Orthorhombic Mg2CdY3Au2Ag from first principles

Mg2CdY3Au2Ag was derived from Mg3Y3Au2Ag (P-62m) by replacing 33.3% of the Mg by Cd in an ordered pattern.

How was it computed?
We optimised the atoms and lattice with plane-wave r2SCAN in our DFT code, keeping the symmetry. For comparison we relaxed it with the hybrid HSE06 (our DFT code) and PBEsol (our DFT code).

Computing times, on virtual CPUs of a shared AMD EPYC server
Method | k-points | One run
r2SCAN (our DFT code) | 5×5×8 | 2.3 min on 1 CPU
r2SCAN (VASP) | 5×5×8 | not given
PBEsol (our DFT code) | 5×5×8 | 80 s on 1 CPU
SCAN (VASP) | 5×5×8 | not given
rMS-RPBEl (VASP) | 5×5×8 | not given
HSE06 (our DFT code) | 5×5×8 | 1.8 min on 8 CPUs
HSEsol+SOC (our DFT code) | 5×5×8 | 6.4 min on 16 CPUs
One run is the wall time to compute the 9-atom cell from scratch, at fixed geometry with those k-points, plus any analysis of its bands, orbitals and charges, which differs between methods.

r2SCAN: This metal's shear constants change too much with the k-mesh or smearing to give. HSE06 tends to make a metal's bands too wide and its moments too large, so a GGA is often nearer to measurement. The density of states is a broadened average over interpolated bands, and can be 20% or more from the value at the Fermi level itself.

Where are the atoms?
{"space_group": "Amm2 (No. 38)", "abc_angstrom": [4.015, 13.241, 7.694], "angles": [90, 90, 90], "sites": [["Cd", "2b", 0.5, 0, 0.7509], ["Mg", "4e", 0.5, 0.1238, 0.1256], ["Y", "2a", 0, 0, 0.4249], ["Y", "4d", 0, 0.2969, 0.289], ["Ag", "2a", 0, 0, 0.0092], ["Au", "4e", 0.5, 0.1706, 0.4928]]}

What does the calculation predict?
Property | Method and value
Formation energy (eV/atom) | r2SCAN gives −0.632, HSE06 gives −0.610, PBEsol gives −0.600
Volume per atom (Å³) | r2SCAN gives 22.73, HSE06 gives 22.98, PBEsol gives 22.08
Bulk modulus (GPa) | r2SCAN gives 76, PBEsol gives 78
Density of states within 0.4 eV of E_F (states/eV per atom) | r2SCAN gives 0.69, HSE06 gives 0.61, PBEsol gives 0.72

It has no band gap in r2SCAN. It has none in HSE06 or HSEsol+SOC either.

What is known of its stability?
At 0 K, PBEsol finds no imaginary vibration at the zone centre. Its r2SCAN energy of mixing from Mg3Y3Au2Ag and Cd3Y3Au2Ag in the P-62m structure is −9 meV/atom.